Computed properties of Mg2ZnS2Se (Cmc21)

The starting structure is a calculated one from the Alexandria database (agm004751371).

We optimised the atoms and lattice with plane-wave HSE06 in our DFT code, keeping the symmetry. For comparison we relaxed it with r2SCAN (our DFT code) and the machine-learned potential PET-MAD-S 1.6+D3(BJ).

Computing times, on virtual CPUs of a shared AMD EPYC server
Method | k-points | One run
HSE06 (our DFT code) | 5×5×4 | 2 min on 4 CPUs
HSE06 (VASP) | 3×3×3 | not given
r2SCAN (our DFT code) | 5×5×4 | 2.2 min on 1 CPU
TM (VASP) | 5×5×4 | not given
r2SCAN+D4 (our DFT code) | 5×5×4 | 68 s on 2 CPUs
HISS (our DFT code) | 3×3×3 | 84 s on 2 CPUs
PET-MAD-S 1.6+D3(BJ) | n/a | under 1 s on 1 CPU
One run is the wall time to compute the 12-atom cell from scratch, at fixed geometry with those k-points, plus any analysis of its bands, orbitals and charges, which differs between methods. Semilocal runs correct the energies, forces and stresses of HSE06 (VASP) and HISS (our DFT code) for a coarse k-mesh, and a single run's time leaves them out.

The formation energy's elemental references include the S8 molecule.

Band gap (eV): HSE06 gives 3.78, r2SCAN gives 3.38
Formation energy (eV/atom): HSE06 gives −1.325, r2SCAN gives −1.377, PET-MAD-S 1.6+D3(BJ) gives −1.417
Volume per atom (Å³): HSE06 gives 22.90, r2SCAN gives 22.75, PET-MAD-S 1.6+D3(BJ) gives 22.40
Bulk modulus (GPa): PET-MAD-S 1.6+D3(BJ) gives 62
Harmonic-mean electron mass (m_e): r2SCAN gives 0.233
Harmonic-mean hole mass (m_e): r2SCAN gives 0.66

In HSE06 the gap is direct; the valence edge is mainly Se p and S p; the conduction edge is mainly S s, Zn s, Se s and Mg s. Local-orbital LDA in the program CP2K disagrees on the band gap, giving 2.33 eV.

At 0 K, PBEsol in our DFT code finds no imaginary vibration at the zone centre.

The crystal is orthorhombic (Cmc21). Its primitive cell in extended XYZ format, in Å:
12
Lattice="6.0131 3.4935 0 6.0131 -3.4935 0 0 0 -6.5412" pbc="T T T"
Mg 2.055 1.133 -6.541
Mg 9.971 -1.133 -3.27
Mg 9.971 1.133 -6.541
Mg 2.055 -1.133 -3.27
S 7.981 -2.315 -4.085
S 4.045 2.315 -0.814
S 4.045 -2.315 -4.085
S 7.981 2.315 -0.814
Zn 6.013 -1.223 -3.374
Zn 6.013 1.223 -0.103
Se 6.013 -1.113 -0.903
Se 6.013 1.113 -4.173